Ir3Co2 (I4/mmm)

Ir3Co2 was derived from Ir3Rh2 (I4/mmm) by replacing Rh by Co.

r2SCAN: meta-GGA DFT (VASP), gave the structure
PBEsol: plane-wave DFT (VASP), relaxed for itself
PBEsol+SOC: plane-wave DFT (VASP), at the r2SCAN geometry
PET-OMat-S: machine-learned potential, relaxed for itself

Computing times, on virtual CPUs of a shared Intel Xeon server
Method | k-points | One run
r2SCAN (VASP) | 13×13×13 | 5.1 min on 8 CPUs
PBEsol (VASP) | 13×13×13 | 4 min on 2 CPUs
PBEsol+SOC (VASP) | 13×13×13 | 3.4 min on 8 CPUs
MS-B86bl (VASP) | 13×13×13 | 6 min on 8 CPUs
PET-OMat-S | n/a | under 1 s on 1 CPU
One run is the wall time to compute the 5-atom cell from scratch, at fixed geometry with those k-points, plus any analysis of its bands, orbitals and charges, which differs between methods.

r2SCAN tends to overstate a metal's moments. The density of states is a broadened average over interpolated bands, and can be 20% or more from the value at the Fermi level itself. Bulk Ir3Co2 was computed with parallel spins. At its relaxed geometry under PBEsol, the lower of two antiparallel starts ends within 15 meV per magnetic atom, so the true order is left open. That test may not hold for r2SCAN, which finds much larger moments.

Tetragonal, I4/mmm (No. 139), with a = 2.684 Å, c = 18.116 Å
Co 4e (0, 0, 0.4019)
Ir 2a (0, 0, 0), 4e (0, 0, 0.1969)

At 0 K, PET-OMat-S finds no imaginary vibration in a supercell of 80 atoms. In r2SCAN it is unstable against its elements.

Property | Method and value
Formation energy (eV/atom) | r2SCAN gives 0.062, PBEsol gives 0.035, PET-OMat-S gives 0.032
Spin moment per atom (μB) | r2SCAN gives 0.91, PBEsol gives 0.40, PBEsol+SOC gives 0.47
Volume per atom (Å³) | r2SCAN gives 13.05, PBEsol gives 12.57, PET-OMat-S gives 13.05
Bulk modulus (GPa) | PET-OMat-S gives 249
Density of states at E_F (states/eV per atom) | r2SCAN gives 1.08, PBEsol gives 1.24, PBEsol+SOC gives 1.29

It has no band gap in r2SCAN, and the states at the Fermi level are mainly Ir d and Co d. In Quantum ESPRESSO, PBEsol gives a spin moment per atom of 0.47 μB (while in VASP it gives 0.40 μB).